Relaxed structures: SnPbS2

In SnPbS2, one S atom in 12 (next to 2 Pb and 4 Sn) was replaced by Cl, As or Sb. All runs used one cell of 24 atoms, in which the atoms and the lattice relaxed.

SnPbS2 (Pmmm), relaxed in PBEsol (GPAW):
{"group": "Pmmm", "cell": {"a": 4.104, "b": 5.818, "c": 12.344}, "sites": [["Pb", "1a", 0, 0, 0], ["Pb", "2t", 0.5, 0.5, 0.1697], ["S", "1d", 0.5, 0, 0.5], ["S", "1e", 0, 0.5, 0], ["S", "2r", 0, 0.5, 0.339], ["S", "2s", 0.5, 0, 0.1733], ["Sn", "1h", 0.5, 0.5, 0.5], ["Sn", "2q", 0, 0, 0.3367]]}

Cl substituting for S (next to 2 Pb and 4 Sn) in SnPbS2 (Pmmm), 1 in 12, relaxed in PBEsol (GPAW):
24
Lattice="4.1749 5.8471 0 4.1749 -5.8471 0 -4.1749 0 -12.2746" pbc="T T T"
Sn 0 0.139 -12.243
S 0 2.924 -12.216
Sn 0 5.708 -12.243
S -2.087 0 -10.179
S 2.087 0 -10.179
Sn 2.152 -2.924 -10.125
Sn 2.023 2.924 -10.125
S 0 2.924 -8.289
S 0 -2.924 -8.25
Sn 0 -0.044 -8.231
Sn 4.175 0.044 -8.231
Pb 2.087 -2.924 -6.179
S -2.087 0 -6.174
S 2.087 0 -6.174
Pb 2.088 2.924 -6.179
S 4.175 -2.924 -4.107
Pb 0 0.026 -4.117
Pb 4.175 -0.026 -4.117
S 4.175 2.924 -4.113
Pb 2.037 -2.924 -2.119
Pb 2.138 2.924 -2.119
S 2.087 0 -1.928
S 6.262 0 -1.928
Cl 4.175 -2.924 -0.002

As substituting for S (next to 2 Pb and 4 Sn) in SnPbS2 (Pmmm), 1 in 12, relaxed in PBEsol (GPAW):
24
Lattice="4.1002 5.7943 0 4.1002 -5.7943 0 -4.1002 0 -12.378" pbc="T T T"
Sn 0 -5.773 -12.35
As 0 -2.897 -12.303
Sn 0 -0.021 -12.35
S 0 2.897 -12.289
Sn 2.039 -2.897 -10.333
S -2.05 0 -10.301
S 2.05 0 -10.301
Sn 2.061 2.897 -10.333
S 0 -2.897 -8.33
Sn 0 0.015 -8.294
Sn 4.1 -0.015 -8.294
S 0 2.897 -8.292
S -2.05 0 -6.256
S 2.05 0 -6.256
Pb 2.052 -2.897 -6.234
Pb 2.048 2.897 -6.234
S 4.1 2.897 -4.186
S 4.1 -2.897 -4.128
Pb 0 -0.008 -4.132
Pb 4.1 0.008 -4.132
Pb 2.045 -2.897 -2.025
S 2.05 0 -1.957
S 6.15 0 -1.957
Pb 2.055 2.897 -2.025

Sb substituting for S (next to 2 Pb and 4 Sn) in SnPbS2 (Pmmm), 1 in 12, relaxed in PBEsol (GPAW):
24
Lattice="4.121 5.8156 0 4.121 -5.8156 0 -4.121 0 -12.5011" pbc="T T T"
Sb 0 -2.908 -12.426
S 0 2.908 -12.399
Sn 2.109 -2.908 -10.357
Sn 2.012 2.908 -10.357
S -2.06 0 -10.336
S 2.06 0 -10.336
S 0 -2.908 -8.398
Sn 0 -0.009 -8.421
Sn 4.121 0.009 -8.421
S 0 2.908 -8.318
Pb 2.061 -2.908 -6.31
S -2.06 0 -6.251
S 2.06 0 -6.251
Pb 2.06 2.908 -6.31
S 4.121 2.908 -4.293
S 4.121 -2.908 -4.161
Pb 0 0.001 -4.239
Pb 4.121 -0.001 -4.239
Pb 2.014 -2.908 -2.136
Pb 2.107 2.908 -2.136
S 2.06 0 -1.925
S 6.181 0 -1.925
Sn 4.121 0.079 -0.035
Sn 4.121 5.737 -0.035
